Relaxed structures: WMo3Te8

One point defect at a time was put into WMo3Te8: Mo vacancy (site 1 of 3); Mo-on-Te antisite (site 2 of 4); Te vacancy (site 3 of 4). The perfect cell has 24 atoms. Its lattice was held, and the atoms relaxed.

A neutral Mo vacancy (site 1 of 3) in WMo3Te8 (Pmm2), 24-atom cell, relaxed in rVV10:
{"group": "Amm2", "cell": {"a": 14.229, "b": 7.197, "c": 12.468}, "sites": [["Mo", "2a", 0, 0, 0.0839], ["Mo", "2a", 0, 0, 0.5838], ["Mo", "2b", 0.5, 0, 0.9226], ["Mo", "4e", 0.5, 0.2408, 0.1635], ["Te", "4c", 0.1283, 0, 0.9169], ["Te", "4c", 0.1284, 0, 0.417], ["Te", "4c", 0.3681, 0, 0.0832], ["Te", "4c", 0.3747, 0, 0.5808], ["Te", "8f", 0.1286, 0.2499, 0.6666], ["Te", "8f", 0.3748, 0.2459, 0.3345], ["W", "4d", 0, 0.2499, 0.3329]]}

A neutral Mo-on-Te antisite (site 2 of 4) in WMo3Te8 (Pmm2), 24-atom cell, relaxed in rVV10:
24
Lattice="-7.197 0 0 3.5985 0 6.234 0 14.229 0" pbc="T T T"
Mo -3.599 14.129 0.852
Te -3.599 5.323 1.048
Te 0 5.32 1.034
Te -3.599 8.97 1.011
Te 0 8.985 1.034
Mo 0 14.167 1.057
Te -5.403 1.776 2.08
Te -1.794 1.776 2.08
Mo -5.405 7.16 2.069
Mo -1.792 7.16 2.069
Te -5.39 12.36 2.088
Te -1.807 12.36 2.088
Te -1.812 5.32 4.144
Te 1.812 5.32 4.144
Te -1.781 8.971 4.162
Te 1.781 8.971 4.162
W -1.617 14.126 4.241
W 1.617 14.126 4.241
Te -3.599 1.739 5.197
Te 0 1.98 5.193
Mo 0 7.122 5.189
Mo -3.599 7.159 5.199
Te -3.599 12.38 5.185
Mo 0 12.505 5.243

A neutral Te vacancy (site 3 of 4) in WMo3Te8 (Pmm2), 24-atom cell, relaxed in rVV10:
23
Lattice="-7.197 0 0 3.5985 0 6.234 0 14.229 0" pbc="T T T"
Mo -3.599 0.021 1.046
Mo 0 0.011 1.045
Te -3.599 5.282 1.036
Te 0 8.977 1.039
Te -3.599 8.884 1.078
Mo -5.486 7.098 2.027
Mo -1.711 7.098 2.027
Te -5.404 1.848 2.073
Te -1.793 1.848 2.073
Te -5.395 12.417 2.078
Te -1.802 12.417 2.078
W -1.8 0.021 4.149
W 1.8 0.021 4.149
Te -1.833 8.884 4.136
Te 1.833 8.884 4.136
Te -1.797 5.282 4.157
Te 1.797 5.282 4.157
Te -3.599 1.844 5.204
Te 0 1.844 5.198
Mo 0 7.091 5.195
Te -3.599 12.421 5.194
Te 0 12.424 5.198
Mo -3.599 7.098 5.296
